Relaxed structures: Sc4BiSb2

In Sc4BiSb2, one Sb atom in 8 was replaced by Ge or Cd. All runs used one cell of 28 atoms, in which the atoms and the lattice relaxed.

Ge substituting for Sb in Sc4BiSb2 (I-42d), 1 in 8, relaxed in r2SCAN:
28
Lattice="0.0073 0 -8.6422 -8.7237 0 0.0073 0 8.7924 0" pbc="T T T"
Sc -5.843 0.666 -8.157
Sc -2.848 8.13 -8.016
Sb -3.22 2.231 -7.555
Sb -5.515 6.597 -7.544
Sc -5.823 3.718 -6.96
Sc -2.862 5.136 -6.929
Bi 0.005 4.367 -6.476
Sc -0.683 1.429 -5.991
Sc -8.189 7.293 -5.971
Sb -6.538 1.118 -5.396
Ge -2.176 7.656 -5.4
Sc -3.67 1.429 -4.809
Sc -4.887 7.293 -4.82
Bi -4.358 4.367 -4.323
Sc -1.49 5.136 -3.87
Sc -7.253 3.718 -3.832
Sb -1.133 2.231 -3.244
Sb -7.562 6.597 -3.248
Sc -1.504 8.13 -2.783
Sc -7.234 0.666 -2.635
Bi -4.34 8.784 -2.122
Sc -3.702 2.911 -1.687
Sc -5.023 5.889 -1.67
Sb -6.542 3.258 -1.075
Sb -2.18 5.549 -1.078
Sc -0.658 2.911 -0.469
Sc -8.06 5.889 -0.48
Bi -0.02 8.784 -0.035

Ge substituting for Sb in Sc4BiSb2 (I-42d), 1 in 8, relaxed in PBEsol:
28
Lattice="0.0067 0 -8.5692 -8.6092 0 0.0067 0 8.6724 0" pbc="T T T"
Sc -5.774 0.667 -8.096
Sc -2.812 8.013 -7.966
Sb -3.184 2.202 -7.49
Sb -5.441 6.509 -7.478
Sc -5.755 3.662 -6.895
Sc -2.819 5.073 -6.863
Bi 0.004 4.303 -6.421
Sc -0.682 1.412 -5.948
Sc -8.068 7.188 -5.936
Sb -6.453 1.092 -5.351
Ge -2.148 7.559 -5.354
Sc -3.614 1.412 -4.76
Sc -4.838 7.188 -4.766
Bi -4.3 4.303 -4.287
Sc -7.15 3.662 -3.806
Sc -1.477 5.073 -3.845
Sb -1.112 2.202 -3.218
Sb -7.465 6.509 -3.224
Sc -1.484 8.013 -2.742
Sc -7.131 0.667 -2.605
Bi -4.282 8.665 -2.1
Sc -3.648 2.867 -1.679
Sc -4.963 5.811 -1.661
Sb -6.456 3.221 -1.066
Sb -2.151 5.472 -1.069
Sc -0.655 2.867 -0.46
Sc -7.949 5.811 -0.471
Bi -0.021 8.665 -0.039

Cd substituting for Sb in Sc4BiSb2 (I-42d), 1 in 8, relaxed in r2SCAN:
28
Lattice="0.0023 0 -8.707 -8.7664 0 0.0023 0 8.7835 0" pbc="T T T"
Bi -0.006 8.775 -8.705
Sc -5.897 0.677 -8.224
Sc -2.881 8.105 -8.226
Sb -3.257 2.186 -7.615
Sb -5.497 6.594 -7.609
Sc -5.877 3.727 -7.013
Sc -2.896 5.039 -7.008
Bi 0 4.404 -6.534
Sc -0.671 1.527 -6.066
Sc -8.096 7.291 -6.057
Sb -6.573 1.137 -5.44
Cd -2.19 7.652 -5.441
Sc -3.709 1.527 -4.817
Sc -5.05 7.291 -4.823
Bi -4.381 4.404 -4.349
Sc -7.27 3.727 -3.867
Sc -1.484 5.039 -3.874
Sb -1.124 2.186 -3.268
Sb -7.65 6.594 -3.271
Sc -7.249 0.677 -2.656
Sc -1.499 8.105 -2.657
Bi -4.374 8.775 -2.177
Sc -3.719 2.892 -1.692
Sc -5.048 5.88 -1.674
Sb -6.574 3.262 -1.087
Sb -2.191 5.506 -1.088
Sc -0.663 2.892 -0.484
Sc -8.101 5.88 -0.499

Cd substituting for Sb in Sc4BiSb2 (I-42d), 1 in 8, relaxed in PBEsol:
28
Lattice="0.0019 0 -8.6197 -8.6578 0 0.0019 0 8.6729 0" pbc="T T T"
Bi -0.003 8.665 -8.609
Sc -2.848 8 -8.164
Sc -5.817 0.671 -8.144
Sb -3.216 2.155 -7.541
Sb -5.421 6.509 -7.535
Sc -5.809 3.677 -6.937
Sc -2.858 4.969 -6.937
Bi 0 4.355 -6.466
Sc -0.663 1.518 -6.006
Sc -7.975 7.2 -6.001
Sb -6.492 1.125 -5.386
Cd -2.163 7.558 -5.387
Sc -3.664 1.518 -4.767
Sc -5.009 7.2 -4.771
Bi -4.327 4.355 -4.307
Sc -7.176 3.677 -3.835
Sc -1.468 4.969 -3.837
Sb -1.111 2.155 -3.233
Sb -7.563 6.509 -3.236
Sc -7.167 0.671 -2.628
Sc -1.478 8 -2.609
Bi -4.324 8.665 -2.165
Sc -3.668 2.849 -1.682
Sc -4.99 5.808 -1.67
Sb -6.493 3.221 -1.076
Sb -2.164 5.435 -1.077
Sc -0.661 2.849 -0.472
Sc -7.996 5.808 -0.482
